Relaxed structures from a DFT study of interstitial Si in CdS (F-43m)

They can include metastable forms and reference structures, such as a clean host or a free molecule. Learned potentials proposed many of the starting structures, and made any amorphous part.

A periodic cell (Cd27S27Si, charge +4), relaxed in r2SCAN:
55
Lattice="-8.8163 0 8.8163 0 8.8163 8.8163 -8.8163 8.8163 0" pbc="T T T"
Si -8.782 8.85 2.908
S -7.544 7.61 4.145
S -10.023 10.088 4.146
S -4.386 4.418 4.322
Cd -11.753 5.899 5.874
Cd -3.096 3.15 6.033
Cd -5.681 5.719 6.016
Cd -8.784 8.859 6.177
S -7.381 4.42 7.309
S -10.295 7.33 7.343
S -4.384 7.406 7.32
S -13.197 10.258 7.326
S -10.203 13.234 7.329
S -7.264 10.357 7.358
Cd -5.68 3.15 8.61
Cd -3.09 5.715 8.615
Cd -14.658 5.901 8.773
Cd -8.799 5.943 8.822
Cd -11.69 8.836 8.828
Cd -5.893 8.839 8.832
Cd -8.784 11.737 8.843
S -10.311 4.457 10.204
S -13.17 7.324 10.218
S -4.416 10.359 10.199
S -7.278 13.223 10.217
S -7.318 7.353 10.267
S -10.251 10.288 10.275
S -13.193 13.232 10.317
S -16.356 10.091 10.483
S -10.019 16.428 10.486
Cd -8.789 3.318 11.724
Cd -11.694 5.94 11.717
Cd -5.879 5.938 11.746
Cd -8.789 8.821 11.731
Cd -14.323 8.865 11.721
Cd -3.24 8.862 11.715
Cd -11.683 11.737 11.743
Cd -5.902 11.736 11.717
Cd -8.793 14.399 11.731
S -10.258 7.355 13.197
S -7.331 10.292 13.191
S -10.307 13.225 13.245
S -13.215 16.151 13.235
S -13.165 10.356 13.261
S -16.086 13.271 13.253
Cd -8.782 5.941 14.637
Cd -11.689 8.836 14.626
Cd -5.885 8.841 14.626
Cd -8.81 11.735 14.618
Cd -14.639 11.816 14.703
S -10.324 10.356 16.105
S -13.205 13.272 16.139
S -16.096 16.149 16.108
Cd -8.784 8.871 17.264
Cd -11.767 11.823 17.571

A periodic cell (Cd27S27Si), relaxed in r2SCAN:
55
Lattice="-8.8163 0 8.8163 0 8.8163 8.8163 -8.8163 8.8163 0" pbc="T T T"
Cd -8.774 11.716 2.945
Cd -5.974 8.88 2.955
Cd -5.827 2.883 3.077
Cd -8.857 5.921 3.091
Cd -11.754 8.793 3.061
S -4.374 4.418 4.444
S -10.24 10.287 4.449
S -7.339 7.358 4.502
Cd -2.852 3.039 5.845
Cd -0.128 5.812 5.802
Cd -8.813 2.936 5.946
Cd -5.837 5.886 5.91
Cd -2.952 8.791 5.871
Cd -8.729 8.872 5.909
Cd -5.925 11.669 5.87
Cd -11.79 5.908 6.104
Cd -14.678 8.793 6.086
S -13.158 10.471 7.305
S -7.301 4.4 7.364
S -4.388 7.343 7.4
S -10.116 7.364 7.364
S -7.343 10.302 7.475
S -10.258 13.209 7.451
S -13.322 7.469 8.579
Cd -11.377 9.189 8.574
Cd -6.204 14.352 8.569
Cd -8.716 5.878 8.861
Cd -5.845 8.81 8.884
Cd -2.924 11.659 8.855
Cd -14.653 11.804 8.865
Cd -8.785 11.795 8.948
Cd -11.746 14.71 8.88
Cd -8.85 17.594 8.854
S -10.177 4.298 10.219
S -16.183 10.3 10.23
S -7.298 7.336 10.373
S -4.388 10.248 10.384
S -13.208 13.245 10.367
S -10.291 16.152 10.379
S -10.235 10.328 10.451
S -7.332 13.22 10.472
Si -13.303 7.261 10.624
Cd -11.654 5.726 11.647
Cd -8.752 8.788 11.866
Cd -11.774 11.819 11.883
Cd -14.661 14.706 11.872
S -10.334 7.318 13.188
S -13.238 10.268 13.25
S -16.173 13.186 13.253
S -7.311 10.247 13.351
S -10.31 13.252 13.37
S -13.217 16.157 13.376
S -16.369 16.08 16.1
S -10.288 10.223 16.166
S -13.241 13.027 16.166

A periodic cell (Cd27S27Si, charge +1, atomic moments summing to 0.5 μB), relaxed in r2SCAN:
55
Lattice="-8.8163 0 8.8163 0 8.8163 8.8163 -8.8163 8.8163 0" pbc="T T T"
Cd -5.692 5.825 0.175
Cd -2.918 5.48 2.723
Cd -5.836 8.743 2.953
S -10.315 10.323 4.332
S -4.477 4.355 4.394
S -7.382 7.334 4.374
Cd -2.868 3.041 5.846
Cd -5.933 5.857 5.818
Cd -8.894 8.815 5.784
Cd -6.035 11.783 5.814
Cd -2.992 8.781 5.857
Cd -14.623 8.861 5.876
Cd -8.761 14.716 6.889
S -7.321 4.363 7.309
S -10.342 7.339 7.261
S -4.431 7.29 7.294
S -13.132 10.306 7.328
S -7.454 10.3 7.277
S -10.424 13.094 7.713
Cd -3.075 11.625 8.564
Cd -8.853 5.859 8.658
Cd -5.929 8.818 8.681
Cd -5.827 2.937 8.762
Cd -11.737 8.798 8.797
Cd -8.819 0.092 8.866
Cd -3.094 5.935 8.972
Cd -8.807 11.613 8.988
S -10.277 4.183 9.92
S -7.419 7.348 10.143
S -4.47 10.251 10.185
S -16.042 10.251 10.282
S -7.339 13.21 10.29
S -10.295 16.197 10.275
S -13.036 7.3 10.418
S -10.337 10.187 10.397
S -13.315 13.198 10.375
Cd -8.861 2.837 11.544
Cd -5.963 5.975 11.676
Cd -8.675 8.859 11.716
Cd -2.995 8.855 11.713
Cd -5.881 11.71 11.725
Cd -8.85 14.689 11.724
Cd -11.79 11.748 11.789
S -16.447 13.403 13.077
Si -9.757 5.431 13.247
S -7.29 10.296 13.247
S -10.293 13.207 13.207
S -13.273 16.165 13.166
S -13.288 10.288 13.257
S -9.688 7.566 13.701
Cd -11.803 14.692 14.612
Cd -8.816 11.756 14.663
S -13.338 13.227 16.044
S -10.267 10.209 16.076
S -15.892 16.277 16.448

A periodic cell (Cd27S27Si, charge +1, atomic moments summing to 0.4 μB), relaxed in r2SCAN:
55
Lattice="-8.8163 0 8.8163 0 8.8163 8.8163 -8.8163 8.8163 0" pbc="T T T"
Si -6.255 6.21 2.665
Cd -2.966 0.017 2.95
Cd -2.891 5.832 2.944
Cd -5.826 2.855 2.986
S -10.271 10.27 4.389
S -4.35 4.337 4.452
S -7.453 7.28 4.499
Cd -5.863 5.801 5.931
Cd -11.764 5.877 5.891
Cd -14.658 8.826 5.866
Cd -2.945 8.779 5.863
Cd -8.875 8.884 5.949
Cd -11.702 11.724 5.906
S -7.358 4.35 7.346
S -10.249 7.305 7.336
S -4.431 7.327 7.327
S -13.195 10.264 7.352
S -7.332 10.296 7.361
S -10.268 13.25 7.352
Cd -11.608 8.88 8.749
Cd -8.795 5.846 8.818
Cd -2.981 5.864 8.793
Cd -5.891 8.793 8.812
Cd -14.666 11.749 8.792
Cd -8.846 11.749 8.775
Cd -2.919 11.718 8.81
Cd -8.817 17.608 8.804
S -13.062 7.36 10.18
S -16.213 10.318 10.228
S -10.351 16.182 10.244
S -10.284 4.374 10.263
S -7.342 7.317 10.279
S -10.234 10.31 10.31
S -4.414 10.262 10.264
S -13.226 13.201 10.283
S -7.337 13.23 10.346
Cd -14.711 8.94 11.628
Cd -8.799 8.79 11.747
Cd -11.802 11.715 11.744
Cd -14.684 14.691 11.748
Cd -8.823 2.958 11.757
Cd -9.132 14.701 11.801
S -10.285 7.329 13.209
S -13.254 10.218 13.209
S -7.345 10.252 13.227
S -16.153 13.211 13.213
S -13.213 16.14 13.226
S -10.348 13.124 13.277
Cd -8.814 5.87 14.658
Cd -14.7 11.739 14.658
Cd -8.812 11.692 14.713
S -13.209 13.161 16.142
S -16.177 16.173 16.115
S -10.304 10.229 16.152
Cd -14.622 14.761 17.435

A periodic cell (Cd27S27Si, charge +4), relaxed in r2SCAN:
55
Lattice="-8.8163 0 8.8163 0 8.8163 8.8163 -8.8163 8.8163 0" pbc="T T T"
Cd -8.815 11.646 2.944
Cd -5.841 8.777 2.973
S -4.421 4.382 4.42
S -7.387 7.323 4.363
S -10.267 10.14 4.393
Cd -11.444 11.848 5.698
Cd -2.967 8.776 5.847
Cd -5.908 2.938 5.862
Cd -5.87 6.145 5.878
Cd -8.778 8.772 5.91
Cd -5.875 11.676 5.88
S -13.456 9.886 7.106
S -7.337 4.394 7.34
S -10.292 7.29 7.333
S -7.345 10.225 7.349
S -4.355 7.323 7.396
S -10.239 13.215 7.366
Cd -5.91 8.771 8.78
Cd -2.939 11.639 8.822
Cd -8.796 11.691 8.789
Cd -11.742 14.665 8.825
Cd -8.795 17.571 8.805
Cd -8.94 5.926 8.937
Cd -11.7 8.704 8.876
Cd -14.879 11.867 9.14
S -7.373 13.221 10.233
S -10.285 4.274 10.291
S -13.241 7.286 10.282
S -7.334 7.288 10.291
S -16.175 10.146 10.305
S -4.388 10.136 10.274
S -10.291 10.257 10.284
S -13.203 13.224 10.338
S -10.277 16.111 10.279
Cd -5.687 11.868 11.416
Cd -11.642 5.919 11.64
Cd -8.891 8.701 11.684
Cd -8.822 14.674 11.744
Cd -11.784 11.693 11.777
Cd -14.786 14.623 11.785
Cd -11.754 17.565 11.76
S -10.282 7.285 13.241
S -13.22 10.225 13.229
S -16.166 13.094 13.22
S -10.344 13.232 13.195
S -13.418 16.19 13.424
S -7.111 9.867 13.451
Cd -17.605 14.617 14.602
Si -14.691 17.396 14.688
Cd -11.793 14.625 14.784
Cd -9.171 11.895 14.896
S -15.956 16.19 15.961
S -10.294 10.145 16.185
S -13.212 13.091 16.177
Cd -14.606 14.619 17.599

A periodic cell (Cd27S27Si, charge +4), relaxed in HSE06:
55
Lattice="-8.8163 0 8.8163 0 8.8163 8.8163 -8.8163 8.8163 0" pbc="T T T"
Cd -3.047 0.164 3.043
Cd -5.788 2.926 3.029
Cd -8.642 5.804 3.265
S -4.407 4.504 4.405
S -7.317 7.478 4.431
S -10.275 10.331 4.416
Cd -5.8 0.152 5.795
Cd -3.04 2.917 5.778
Cd -8.72 3.021 5.899
Cd -11.736 5.954 5.901
Cd -5.874 5.983 5.872
Cd -8.847 8.865 5.912
S -7.337 4.52 7.338
S -10.285 7.394 7.346
S -4.428 7.477 7.317
S -7.306 10.292 7.309
S -13.218 10.329 7.357
S -10.27 13.242 7.362
Cd -3.284 5.778 8.626
Cd -5.903 3.015 8.716
Si -8.808 0.199 8.82
Cd -8.813 5.972 8.813
Cd -11.719 8.865 8.785
Cd -5.909 8.864 8.847
Cd -8.812 11.501 8.813
Cd -8.85 14.673 8.838
Cd -11.736 3.024 8.913
Cd -14.396 5.826 8.971
S -16.361 10.23 10.084
S -10.046 16.544 10.056
S -10.285 4.516 10.288
S -7.343 7.393 10.286
S -13.197 7.472 10.311
S -10.318 10.294 10.322
S -4.415 10.335 10.275
S -13.276 13.215 10.299
S -7.366 13.252 10.269
Cd -8.914 3.021 11.736
Cd -5.902 5.951 11.734
Cd -14.694 8.894 11.746
Cd -8.781 8.865 11.719
Cd -11.752 5.977 11.75
Cd -11.749 11.803 11.752
S -10.306 7.471 13.198
S -13.218 10.346 13.227
S -7.357 10.334 13.218
S -16.152 13.223 13.181
S -13.232 16.185 13.232
S -10.295 13.226 13.274
Cd -8.983 5.805 14.381
Cd -11.739 8.892 14.697
Cd -14.691 11.806 14.695
S -13.182 13.23 16.158
S -10.073 10.227 16.372
S -16.395 16.513 16.405

A periodic cell (Cd27S27Si, charge +3, net moment 1 μB), relaxed in HSE06:
55
Lattice="-8.8163 0 8.8163 0 8.8163 8.8163 -8.8163 8.8163 0" pbc="T T T"
Cd -0.054 0.04 0.061
Cd -2.768 2.759 0.175
Cd -5.905 5.905 0.31
Cd -0.14 2.79 2.806
Cd -2.883 0.039 2.891
Cd -8.809 5.901 2.949
Cd -5.87 2.968 2.963
Cd -2.977 5.87 2.975
Cd -5.903 8.801 2.962
S -4.418 4.405 4.422
S -7.347 7.334 4.414
S -10.296 10.278 4.439
Cd -5.883 0.31 5.883
Cd -8.797 2.97 5.889
Cd -2.962 2.964 5.873
Cd -11.446 5.907 5.856
Cd -5.881 5.888 5.879
Cd -0.314 5.898 5.897
Cd -8.798 8.801 5.858
Cd -2.963 8.799 5.899
Cd -5.885 11.443 5.874
S -7.339 4.407 7.343
S -4.41 7.332 7.347
S -10.25 7.381 7.388
S -7.382 10.241 7.384
S -13.188 10.313 7.392
S -10.318 13.184 7.388
Cd -5.889 2.969 8.801
Cd -8.783 5.871 8.784
Cd -2.949 5.9 8.809
Cd -11.739 8.835 8.836
Cd -5.857 8.798 8.794
Cd -8.826 11.745 8.827
S -10.283 4.45 10.292
S -13.19 7.382 10.324
S -7.384 7.383 10.251
S -16.139 10.281 10.281
S -10.287 10.288 10.287
S -4.437 10.274 10.301
S -13.188 13.188 10.259
S -7.384 13.185 10.321
S -10.287 16.149 10.289
Cd -5.859 5.903 11.449
Cd -8.835 8.838 11.736
Cd -11.746 11.747 11.747
S -10.322 7.383 13.187
S -13.19 10.243 13.192
S -7.388 10.314 13.188
S -10.255 13.187 13.191
S -15.953 13.43 13.438
S -13.407 15.982 13.408
Si -14.7 14.705 14.693
S -13.449 13.44 15.941
S -15.987 15.98 15.985
S -10.274 10.275 16.137

A periodic cell (Cd27S27Si, charge +2), relaxed in HSE06:
55
Lattice="-8.8163 0 8.8163 0 8.8163 8.8163 -8.8163 8.8163 0" pbc="T T T"
Cd -5.806 3.192 2.813
Cd -5.889 8.757 2.869
Cd -3.011 0.088 3.006
Cd -8.932 5.713 3.417
S -4.327 4.588 4.328
S -7.386 7.389 4.409
S -10.27 10.368 4.38
Cd -5.658 0.387 5.661
Cd -2.817 3.188 5.8
Cd -5.835 5.983 5.834
Cd -8.665 2.889 5.943
Cd -11.792 5.92 5.9
Cd -2.868 8.758 5.891
Cd -8.827 8.904 5.88
S -7.292 4.485 7.298
S -10.271 7.388 7.3
S -13.048 10.495 7.268
S -4.41 7.391 7.386
S -7.362 10.34 7.362
S -10.209 13.522 7.456
Cd -5.942 2.885 8.671
Cd -14.591 6.031 8.719
Cd -8.747 5.993 8.747
Cd -11.669 8.94 8.73
Cd -5.883 8.905 8.827
Cd -8.802 11.813 8.799
Cd -11.7 3 8.855
Cd -3.428 5.708 8.93
Cd -9.298 15.337 9.289
S -16.305 10.072 9.968
S -10.202 4.481 10.204
S -13.146 7.456 10.19
S -7.455 13.522 10.207
S -7.298 7.388 10.275
S -10.259 10.379 10.262
S -4.383 10.371 10.272
S -13.491 12.971 10.409
S -11.032 15.465 11.027
Cd -8.854 2.994 11.695
Cd -11.654 6.013 11.653
Cd -8.728 8.941 11.669
Cd -5.903 5.92 11.795
Cd -11.795 11.698 11.798
S -10.19 7.457 13.147
S -7.264 10.495 13.051
S -16.18 13.202 13.232
S -13.256 10.173 13.259
S -13.296 16.183 13.298
S -10.401 12.974 13.493
Cd -8.724 6.029 14.588
Cd -14.682 11.741 14.68
S -15.976 16.569 15.977
S -13.23 13.204 16.178
S -9.97 10.078 16.308
Si -17.366 17.588 17.361

A periodic cell (Cd27S27Si, charge +1, net moment 1 μB), relaxed in HSE06:
55
Lattice="-8.8163 0 8.8163 0 8.8163 8.8163 -8.8163 8.8163 0" pbc="T T T"
Cd -5.896 8.818 2.943
S -10.376 10.395 4.136
S -4.269 4.293 4.273
S -7.375 7.334 4.42
Si -3.63 2.181 4.737
Cd -5.784 0.116 5.846
Cd -5.871 5.829 5.821
Cd -8.913 8.878 5.772
Cd -11.838 11.648 7.146
S -7.425 10.308 7.243
S -7.348 4.39 7.29
S -4.415 7.313 7.258
S -10.358 7.415 7.264
S -10.175 13.338 7.545
S -13.531 10.046 7.899
Cd -8.808 5.969 8.654
Cd -5.951 8.797 8.652
Cd -2.989 5.993 8.866
Cd -8.716 11.735 8.896
Cd -6.097 3.041 9.018
Cd -11.729 8.64 9.01
S -10.28 4.463 10.094
S -4.456 10.255 10.102
S -7.369 7.363 10.207
S -10.283 10.284 10.285
S -13.249 13.27 10.288
S -7.31 13.255 10.294
S -10.235 16.171 10.254
S -13.275 7.231 10.386
S -16.276 10.255 10.379
Cd -3.035 8.741 11.543
Cd -8.828 3.128 11.631
Cd -5.922 11.665 11.626
Cd -11.626 5.866 11.685
Cd -5.913 5.955 11.737
Cd -8.792 8.819 11.74
Cd -11.78 11.773 11.73
Cd -8.828 14.688 11.751
S -10.271 7.344 13.195
S -13.239 10.293 13.192
S -7.351 10.295 13.203
S -10.306 13.225 13.196
S -16.185 13.267 13.182
S -13.224 16.194 13.179
Cd -11.761 8.831 14.636
Cd -14.717 11.78 14.629
Cd -8.851 11.751 14.647
Cd -11.794 14.698 14.634
Cd -8.795 5.927 14.666
S -10.292 10.269 16.113
S -13.26 13.238 16.098
S -16.133 16.195 16.106
Cd -11.78 11.764 17.521
Cd -8.792 8.836 17.564
Cd -14.706 14.724 17.574

A periodic cell (Cd27S27Si), relaxed in HSE06:
55
Lattice="-8.8163 0 8.8163 0 8.8163 8.8163 -8.8163 8.8163 0" pbc="T T T"
Cd -5.903 5.893 0.022
Cd -8.791 5.892 2.917
Cd -3.05 5.925 2.99
Cd -0.371 3.233 3.303
S -4.399 4.311 4.416
S -7.323 7.354 4.38
S -10.306 10.141 4.426
Cd -5.824 5.926 5.766
Cd -8.789 8.713 5.931
Cd -11.756 11.652 5.875
Cd -5.897 11.726 5.957
Cd -8.87 14.733 5.981
S -7.296 4.438 7.152
S -4.382 7.314 7.325
S -13.205 10.141 7.326
S -10.295 13.125 7.338
S -10.256 7.226 7.374
S -7.344 10.197 7.384
Cd -5.508 3.233 8.45
Cd -8.795 5.672 8.834
Cd -11.699 8.713 8.842
Cd -5.9 8.698 8.837
Cd -8.804 11.705 8.828
Cd -3.017 11.725 8.837
Cd -11.653 14.731 8.764
S -13.035 13.248 10.246
S -7.365 3.273 10.268
S -10.48 4.441 10.332
S -7.347 7.188 10.284
S -13.251 7.352 10.306
Si -16.165 10.033 10.287
S -10.248 10.198 10.289
S -4.444 10.196 10.284
S -7.347 13.183 10.285
S -10.266 16.155 10.265
Cd -8.795 8.697 11.732
Cd -11.672 11.727 11.738
Cd -5.892 11.706 11.74
Cd -14.723 14.485 11.73
Cd -11.814 17.524 11.727
Cd -14.579 8.911 11.863
S -10.309 7.314 13.249
S -7.348 10.196 13.187
S -10.25 13.226 13.199
S -13.256 16.038 13.195
S -13.146 10.364 13.302
S -16.209 13.247 13.415
Cd -8.792 11.722 14.619
Cd -14.723 17.526 14.636
Cd -11.75 8.818 14.699
Cd -11.756 14.642 14.692
S -10.351 10.36 16.098
S -13.254 13.227 16.195
S -16.188 16.16 16.186
Cd -8.926 8.889 17.532

A periodic cell (Cd27S27Si, charge -1, net moment 1 μB), relaxed in HSE06:
55
Lattice="-8.8163 0 8.8163 0 8.8163 8.8163 -8.8163 8.8163 0" pbc="T T T"
Cd -5.916 5.918 0.029
Cd -8.791 5.917 2.912
Cd -3.025 5.912 2.96
Cd -0.342 2.967 3.279
S -4.397 4.322 4.402
S -7.327 7.392 4.357
S -10.447 10.052 4.574
Cd -5.806 5.979 5.711
Cd -11.802 11.687 5.92
Cd -5.911 11.71 5.947
Cd -8.823 8.653 5.96
Cd -8.845 14.734 5.964
S -7.26 4.455 7.046
S -4.36 7.338 7.296
S -13.216 10.125 7.345
S -10.282 13.139 7.335
S -10.243 7.139 7.439
S -7.351 10.167 7.382
Cd -5.484 3.256 8.436
Cd -2.771 5.984 8.741
Cd -8.852 0.22 8.769
Cd -11.697 8.687 8.835
Cd -5.898 8.678 8.835
Cd -8.8 11.698 8.812
Cd -3.018 11.711 8.844
Cd -8.738 5.523 8.885
S -7.231 3.535 10.192
S -12.922 13.292 10.208
S -7.333 7.172 10.276
S -13.268 7.371 10.332
S -10.235 10.182 10.278
S -4.445 10.167 10.291
S -7.352 13.177 10.286
S -10.231 16.211 10.264
S -10.483 4.348 10.389
Si -16.395 10.274 10.515
Cd -8.774 8.677 11.708
Cd -11.652 11.739 11.716
Cd -5.881 11.699 11.735
Cd -14.759 14.356 11.693
Cd -14.65 9.023 11.775
Cd -11.836 17.472 11.761
S -10.299 7.315 13.235
S -7.339 10.18 13.173
S -10.248 13.244 13.188
S -13.307 15.964 13.195
S -13.141 10.385 13.274
S -16.271 13.172 13.424
Cd -8.779 11.733 14.586
Cd -14.716 17.509 14.643
Cd -11.735 8.847 14.661
Cd -11.768 14.63 14.713
S -10.347 10.386 16.07
S -13.282 13.213 16.215
S -16.218 16.194 16.211

A periodic cell (Cd27S27Si, charge +3, net moment 1 μB), relaxed in HSE06:
55
Lattice="-8.8163 0 8.8163 0 8.8163 8.8163 -8.8163 8.8163 0" pbc="T T T"
Cd -2.92 3.002 0.099
Cd -0.095 3.004 2.923
Cd -3.048 0.109 3.042
Cd -5.822 2.986 3.002
Cd -8.815 5.921 3.186
S -4.412 4.521 4.408
S -7.342 7.459 4.427
S -10.301 10.341 4.421
Cd -5.776 0.104 5.771
Cd -3.012 2.979 5.811
Cd -8.722 3 5.902
Cd -11.728 5.921 5.904
Cd -5.889 5.981 5.883
Cd -8.845 8.885 5.905
S -10.291 7.399 7.342
S -4.429 7.456 7.341
S -13.217 10.338 7.336
S -7.323 10.318 7.324
S -7.348 4.5 7.351
S -10.263 13.318 7.367
Cd -5.897 3.003 8.725
Si -8.815 0.115 8.832
Cd -14.449 5.927 8.804
Cd -3.193 5.912 8.807
Cd -8.816 5.978 8.816
Cd -11.729 8.883 8.789
Cd -5.907 8.884 8.842
Cd -8.819 11.599 8.813
Cd -8.822 14.771 8.814
S -16.365 10.207 10.089
S -10.241 16.361 10.239
S -10.282 4.502 10.285
S -7.338 7.398 10.292
S -13.207 7.456 10.291
S -10.308 10.314 10.309
S -4.425 10.343 10.302
S -13.274 13.196 10.299
S -7.371 13.324 10.26
Cd -5.903 5.92 11.728
Cd -11.751 5.98 11.746
Cd -14.71 8.869 11.737
Cd -8.789 8.881 11.726
Cd -11.762 11.786 11.767
S -10.29 7.453 13.205
S -13.215 10.296 13.226
S -7.336 10.339 13.215
S -16.147 13.193 13.171
S -13.223 16.135 13.224
S -10.293 13.197 13.279
Cd -8.81 5.918 14.443
Cd -11.731 8.861 14.715
Cd -14.677 11.784 14.681
S -13.167 13.194 16.153
S -16.199 16.334 16.197
S -10.077 10.196 16.379

A periodic cell (Cd27S27Si, charge -2), relaxed in HSE06:
55
Lattice="-8.8163 0 8.8163 0 8.8163 8.8163 -8.8163 8.8163 0" pbc="T T T"
Cd -5.891 5.884 0.006
Cd -8.797 5.942 2.915
Cd -2.986 5.911 2.947
Cd -9.267 11.468 3.391
S -7.341 7.461 4.312
S -4.411 4.357 4.399
S -10.675 9.919 4.801
Cd -5.809 6.07 5.658
Cd -0.019 5.916 5.921
Cd -5.935 11.698 5.9
Cd -3.068 2.934 5.994
Cd -8.845 8.605 5.983
S -7.255 4.534 6.972
S -4.343 7.381 7.28
S -10.286 13.174 7.342
S -13.271 10.131 7.398
S -7.365 10.155 7.377
S -10.233 7.065 7.481
Cd -5.447 3.358 8.396
Cd -2.716 6.077 8.743
Cd -8.665 0.272 8.767
Cd -11.681 8.681 8.797
Cd -5.903 8.681 8.838
Cd -8.803 11.707 8.795
Cd -2.968 11.696 8.873
Cd -8.713 5.423 8.956
S -7.141 3.588 10.103
S -12.847 13.371 10.2
S -7.335 7.186 10.278
S -13.24 7.342 10.299
S -10.236 10.188 10.26
S -4.442 10.154 10.305
S -7.356 13.182 10.286
S -10.188 16.284 10.277
S -10.472 4.279 10.474
Si -16.517 10.385 10.646
Cd -14.643 9.076 11.601
Cd -8.765 8.691 11.696
Cd -5.87 11.707 11.732
Cd -11.653 11.763 11.694
Cd -14.828 14.256 11.667
Cd -11.864 17.424 11.786
S -10.3 7.347 13.232
S -7.324 10.184 13.173
S -13.144 10.39 13.225
S -10.239 13.25 13.181
S -13.348 15.886 13.188
S -16.349 13.106 13.415
Cd -8.758 11.755 14.589
Cd -14.681 17.499 14.625
Cd -11.722 8.916 14.652
Cd -11.775 14.61 14.724
S -10.293 10.386 16.081
S -13.272 13.147 16.211
S -16.185 16.161 16.18

A periodic cell (Cd27S27Si, charge +4), relaxed in DD-RSH-CAM:
55
Lattice="-8.8163 0 8.8163 0 8.8163 8.8163 -8.8163 8.8163 0" pbc="T T T"
Cd -3.039 0.155 3.035
Cd -5.794 2.931 3.023
Cd -8.647 5.811 3.263
S -4.406 4.502 4.405
S -7.316 7.481 4.43
S -10.277 10.332 4.415
Cd -5.808 0.145 5.802
Cd -3.033 2.922 5.785
Cd -8.722 3.016 5.903
Cd -11.737 5.952 5.901
Cd -5.873 5.985 5.87
Cd -8.847 8.865 5.91
S -7.335 4.519 7.336
S -10.285 7.394 7.346
S -4.427 7.48 7.316
S -7.304 10.292 7.307
S -13.22 10.329 7.355
S -10.266 13.247 7.367
Cd -3.281 5.786 8.632
Cd -5.907 3.01 8.718
Si -8.809 0.194 8.82
Cd -8.813 5.97 8.813
Cd -11.721 8.866 8.785
Cd -5.907 8.864 8.847
Cd -8.812 11.5 8.813
Cd -8.849 14.675 8.837
Cd -11.732 3.019 8.91
Cd -14.399 5.832 8.967
S -16.369 10.221 10.077
S -10.043 16.543 10.052
S -10.286 4.515 10.289
S -7.342 7.393 10.286
S -13.198 7.474 10.311
S -10.319 10.294 10.323
S -4.414 10.336 10.277
S -13.277 13.215 10.298
S -7.37 13.257 10.264
Cd -8.912 3.015 11.732
Cd -5.901 5.95 11.735
Cd -14.697 8.897 11.743
Cd -8.781 8.865 11.72
Cd -11.753 5.979 11.751
Cd -11.75 11.801 11.754
S -10.307 7.473 13.199
S -13.218 10.344 13.227
S -7.355 10.335 13.219
S -16.153 13.222 13.18
S -13.232 16.188 13.232
S -10.294 13.225 13.275
Cd -8.978 5.812 14.384
Cd -11.735 8.895 14.7
Cd -14.69 11.805 14.694
S -13.181 13.23 16.159
S -10.067 10.217 16.379
S -16.4 16.513 16.408

A periodic cell (Cd27S27Si, charge +3, net moment 1 μB), relaxed in DD-RSH-CAM:
55
Lattice="-8.8163 0 8.8163 0 8.8163 8.8163 -8.8163 8.8163 0" pbc="T T T"
Cd -0.046 0.032 0.053
Cd -2.78 2.772 0.162
Cd -5.904 5.904 0.308
Cd -0.128 2.803 2.818
Cd -2.891 0.031 2.899
Cd -8.81 5.9 2.948
Cd -5.87 2.966 2.962
Cd -2.976 5.87 2.974
Cd -5.903 8.802 2.96
S -4.417 4.405 4.422
S -7.348 7.335 4.413
S -10.296 10.279 4.434
Cd -5.883 0.306 5.883
Cd -8.798 2.968 5.889
Cd -2.96 2.962 5.873
Cd -11.449 5.906 5.856
Cd -5.881 5.887 5.88
Cd -0.311 5.897 5.896
Cd -8.8 8.802 5.858
Cd -2.962 8.799 5.899
Cd -5.885 11.445 5.874
S -7.34 4.407 7.343
S -4.41 7.333 7.348
S -10.249 7.382 7.388
S -7.382 10.241 7.385
S -13.188 10.313 7.392
S -10.318 13.184 7.388
Cd -5.889 2.967 8.802
Cd -8.785 5.87 8.786
Cd -2.948 5.899 8.81
Cd -11.738 8.835 8.836
Cd -5.857 8.799 8.795
Cd -8.826 11.743 8.828
S -10.283 4.446 10.292
S -13.189 7.382 10.324
S -7.385 7.384 10.251
S -16.143 10.281 10.281
S -10.287 10.289 10.287
S -4.433 10.274 10.301
S -13.188 13.188 10.258
S -7.385 13.185 10.321
S -10.287 16.153 10.289
Cd -5.86 5.902 11.45
Cd -8.835 8.838 11.736
Cd -11.746 11.746 11.747
S -10.322 7.384 13.187
S -13.19 10.243 13.191
S -7.388 10.314 13.188
S -10.255 13.187 13.191
S -15.948 13.435 13.442
S -13.412 15.976 13.412
Si -14.7 14.705 14.693
S -13.453 13.444 15.937
S -15.983 15.976 15.981
S -10.274 10.275 16.141

A periodic cell (Cd27S27Si, charge +2), relaxed in DD-RSH-CAM:
55
Lattice="-8.8163 0 8.8163 0 8.8163 8.8163 -8.8163 8.8163 0" pbc="T T T"
Cd -5.807 3.196 2.808
Cd -3.008 0.083 3.003
Cd -8.932 5.704 3.424
S -4.327 4.588 4.327
S -7.386 7.391 4.406
S -10.27 10.37 4.378
Cd -5.661 0.388 5.663
Cd -2.812 3.191 5.801
Cd -5.834 5.986 5.833
Cd -8.664 2.886 5.945
Cd -11.794 5.919 5.9
Cd -8.827 8.905 5.879
S -7.29 4.488 7.296
S -10.271 7.388 7.298
S -13.045 10.499 7.267
S -4.407 7.393 7.387
S -7.362 10.341 7.362
S -10.21 13.529 7.457
Cd -5.944 2.883 8.669
Cd -14.591 6.035 8.715
Cd -8.747 5.991 8.748
Cd -11.669 8.939 8.73
Cd -11.693 2.994 8.849
Cd -5.882 8.906 8.827
Cd -8.802 11.815 8.799
Cd -3.434 5.7 8.93
Cd -9.297 15.327 9.287
S -16.307 10.072 9.964
S -10.202 4.479 10.204
S -13.147 7.456 10.19
S -7.457 13.529 10.207
S -7.297 7.388 10.274
S -10.259 10.38 10.261
S -4.381 10.373 10.272
S -13.5 12.965 10.413
S -11.03 15.453 11.026
Cd -8.848 2.989 11.688
Cd -11.653 6.013 11.652
Cd -14.707 8.76 11.682
Cd -8.728 8.941 11.67
Cd -5.903 5.918 11.797
Cd -11.795 11.698 11.799
S -7.263 10.499 13.048
S -10.19 7.458 13.147
S -16.183 13.2 13.231
S -13.256 10.171 13.259
S -13.298 16.185 13.299
S -10.405 12.967 13.501
Cd -8.72 6.032 14.588
Cd -11.681 8.762 14.709
Cd -14.681 11.74 14.679
S -15.987 16.579 15.987
S -13.23 13.202 16.18
S -9.966 10.078 16.311
Si -17.37 17.597 17.366
